Relaxed structures: MgGeO3

Hydrostatic pressure was applied to MgGeO3. The atoms and the lattice relaxed at each pressure.

MgGeO3 (R32), at 2 GPa, relaxed in PBE (VASP):
{"group": "R32", "cell": {"a": 5.042, "c": 13.461}, "sites": [["Ge", "6c", 0, 0, 0.1], ["Mg", "6c", 0, 0, 0.3931], ["O", "9d", 0, 0.716, 0], ["O", "9e", 0, 0.3273, 0.5]]}

MgGeO3 (R32), at 4 GPa, relaxed in PBE (VASP):
{"group": "R32", "cell": {"a": 5.024, "c": 13.413}, "sites": [["Ge", "6c", 0, 0, 0.1], ["Mg", "6c", 0, 0, 0.3932], ["O", "9d", 0, 0.7155, 0], ["O", "9e", 0, 0.3269, 0.5]]}

MgGeO3 (R32), at 8 GPa, relaxed in PBE (VASP):
{"group": "R32", "cell": {"a": 4.99, "c": 13.322}, "sites": [["Ge", "6c", 0, 0, 0.1002], ["Mg", "6c", 0, 0, 0.3935], ["O", "9d", 0, 0.7146, 0], ["O", "9e", 0, 0.3261, 0.5]]}
